LiReO4 (I-4)

LiReO4 was built from CuReO4 (I-4) by replacing Cu by Li.

How was it computed?
PBEsol: plane-wave DFT (VASP), gave the structure
HSE06: hybrid DFT (Quantum ESPRESSO), at the PBEsol geometry
r2SCAN: meta-GGA DFT (VASP), relaxed for itself
DD-r2SCANH: dielectric-dependent hybrid DFT (VASP), at the PBEsol geometry

Computing times, on virtual CPUs of a shared AMD EPYC server
Method | k-points | One run
PBEsol (VASP) | 6×6×6 | not given
r2SCAN (VASP) | 6×6×6 | not given
mBEEF (VASP) | 6×6×6 | not given
HSE06 (Quantum ESPRESSO) | 3×3×3 | 4.7 min on 6 CPUs
DD-r2SCANH (VASP) | 3×3×3 | not given
One run is the wall time to compute the 6-atom cell from scratch, at fixed geometry with those k-points, plus any analysis of its bands, orbitals and charges, which differs between methods. One run of DD-r2SCANH (VASP) leaves out the run for its permittivity.

Spin-orbit coupling is left out of the properties listed below, though the crystal holds Re. DD-r2SCANH is a dielectric-dependent global hybrid on r2SCAN, whose share of exact exchange is 1/ε∞. By the cell's electronic permittivity in PBEsol, 1/ε∞ is 50.8%.

Where are the atoms?
The crystal is tetragonal (I-4). Its primitive cell in POSCAR format:
LiReO4
1.0
-2.9911 2.9911 4.2462
2.9911 -2.9911 4.2462
2.9911 2.9911 -4.2462
O Li Re
4 1 1
Direct
0.1142 0.3943 0.2455
0.6057 0.8511 0.7199
0.1489 0.8688 0.7545
0.1312 0.8858 0.2801
0 0 0
0.25 0.75 0.5

Li has 4 O at 1.93 Å; Re has 4 O at 1.74 Å.

What does the calculation predict?
Property | Method and value
Band gap (eV) | PBEsol gives 4.27, HSE06 gives 5.77, r2SCAN gives 4.69, DD-r2SCANH gives 8.77
Formation energy (eV/atom) | PBEsol gives −1.819, r2SCAN gives −1.918
Volume per atom (Å³) | PBEsol gives 25.33, r2SCAN gives 24.90
Mean static permittivity | PBEsol gives 2.8
Bulk modulus (GPa) | PBEsol gives 14
Long-wavelength refractive index | PBEsol gives 1.40
Shear modulus (GPa) | PBEsol gives 6
Debye temperature from elasticity (K) | PBEsol gives 159

In PBEsol the gap is indirect; the valence edge is mainly O p; the conduction edge is mainly Re d and O p.

What is known of its stability?
At 0 K, PBEsol finds no imaginary vibration at the zone centre. mBEEF in the program VASP and the machine-learned potential MACE-MPA-0 relax the crystal into a higher symmetry, or very nearly so.